Relaxed structures: NaAlSi

One point defect at a time was put into NaAlSi: Na vacancy; Al vacancy; H interstitial. The perfect cell has 24 atoms. Its lattice was held, and the atoms relaxed.

A neutral Al vacancy in NaAlSi (P4/nmm), 24-atom cell, relaxed in r2SCAN (VASP):
{"group": "I-4m2", "cell": {"a": 8.217, "c": 14.631}, "sites": [["Al", "2b", 0, 0, 0.5], ["Al", "4f", 0, 0.5, 0.0035], ["Al", "8g", 0.2479, 0.2479, 0], ["Na", "8i", 0, 0.2438, 0.1773], ["Na", "8i", 0, 0.2502, 0.6833], ["Si", "8i", 0, 0.248, 0.3939], ["Si", "8i", 0, 0.2551, 0.8986]]}

A neutral Al vacancy in NaAlSi (P4/nmm), 24-atom cell, relaxed in PBEsol (VASP):
{"group": "I-4m2", "cell": {"a": 8.215, "c": 14.611}, "sites": [["Al", "2a", 0, 0, 0], ["Al", "4f", 0, 0.5, 0.5013], ["Al", "8g", 0.2468, 0.2468, 0.5], ["Na", "8i", 0, 0.2449, 0.6786], ["Na", "8i", 0, 0.2517, 0.1834], ["Si", "8i", 0, 0.2488, 0.8938], ["Si", "8i", 0, 0.2519, 0.3976]]}

A neutral H interstitial in NaAlSi (P4/nmm), 24-atom cell, relaxed in r2SCAN (VASP):
25
Lattice="0 5.8105 5.8105 0 -5.8105 5.8105 7.3153 5.8105 0" pbc="T T T"
Na 2.624 1.439 1.569
Na 4.675 4.327 1.569
Al 7.286 2.889 3.013
Al 0.044 -0.059 3.085
Al 0.07 2.959 3.072
Na 2.655 -1.453 4.463
Si 1.525 1.446 4.496
Na 4.67 1.446 4.454
Si 5.773 4.347 4.484
Na 2.655 4.357 4.485
Na 4.67 7.257 4.494
Al 0.07 -2.851 5.876
Al 0.044 5.752 5.863
Al 7.291 5.815 5.94
Al 7.286 8.7 5.935
Si 1.539 -1.428 7.379
Na 2.408 1.446 7.379
Si 6.073 1.455 7.379
H 4.552 1.576 7.379
Si 1.51 4.34 7.379
Na 4.673 4.363 7.379
Si 5.758 7.256 7.379
Al 7.291 5.815 8.819
Si 1.525 1.446 10.262
Si 5.773 4.347 10.274

A neutral H interstitial in NaAlSi (P4/nmm), 24-atom cell, relaxed in PBEsol (VASP):
25
Lattice="0 5.8085 5.8085 0 -5.8085 5.8085 7.3056 5.8085 0" pbc="T T T"
Na 2.626 1.438 1.568
Na 4.667 4.33 1.568
Al 7.271 2.884 3.013
Al 0.041 -0.064 3.093
Al 0.082 2.958 3.069
Na 2.67 -1.46 4.467
Si 1.535 1.44 4.5
Na 4.658 1.44 4.46
Na 2.67 4.349 4.478
Si 5.752 4.337 4.491
Na 4.658 7.248 4.485
Al 0.082 -2.85 5.876
Al 0.041 5.745 5.852
Al 7.276 5.81 5.941
Al 7.271 8.693 5.932
Si 1.556 -1.42 7.377
Na 2.408 1.445 7.377
Si 6.064 1.453 7.377
H 4.537 1.65 7.377
Si 1.51 4.34 7.377
Na 4.65 4.359 7.377
Si 5.732 7.252 7.377
Al 7.276 5.81 8.813
Si 1.535 1.44 10.254
Si 5.752 4.337 10.263
